Computed properties of Mn6PbGe (P4/mmm)

This crystal was modelled from Mn6SnGe (P4/mmm; itself made from Mn3Ge by substitution) by replacing Sn by Pb.

The geometry is from PBE (VASP, 500 eV cutoff) under symmetry constraints. Single-point runs followed with MS2 (VASP). Values from the machine-learned potential PET-OMat-S follow a separate relaxation.

Computing times, on virtual CPUs of a shared server
Method | k-points | One run
PBE (VASP) | 8×8×11 | 2.5 min on 8 CPUs
MS2 (VASP) | 8×8×11 | 30 min on 16 CPUs
PET-OMat-S | n/a | under 1 s on 1 CPU
One run is the wall time to compute the 8-atom cell from scratch, at fixed geometry with those k-points, plus any analysis of its bands, orbitals and charges, which differs between methods.

The density of states is a broadened average over interpolated bands, and can be 20% or more from the value at the Fermi level itself. The formation energy's elemental references include antiferromagnetic fcc Mn. Bulk Mn6PbGe was computed with parallel spins. At its relaxed geometry under PBE, one antiparallel start ends about 70 meV per magnetic atom lower, so the moment, gap and stability given are not the ground state's.

Tetragonal, P4/mmm (No. 123), with a = 5.519 Å, c = 3.636 Å
Mn 4k (0.267, 0.267, 1/2), 2f (0, 1/2, 0)
Ge 1c (1/2, 1/2, 0)
Pb 1a (0, 0, 0)

Property | PBE | PET-OMat-S | MS2
Formation energy (eV/atom) | 0.231 | 0.181 | n/a
Spin moment per atom (μB) | 1.77 | n/a | 1.75
Volume per atom (Å³) | 13.85 | 13.18 | n/a
Bulk modulus (GPa) | n/a | 98 | n/a
Density of states at E_F (states/eV per atom) | 0.98 | n/a | 0.61

It has no band gap in PBE, and the states at the Fermi level are mainly Mn d.

At 0 K, PET-OMat-S finds no imaginary vibration in a supercell of 64 atoms. In PBE it is unstable against its elements.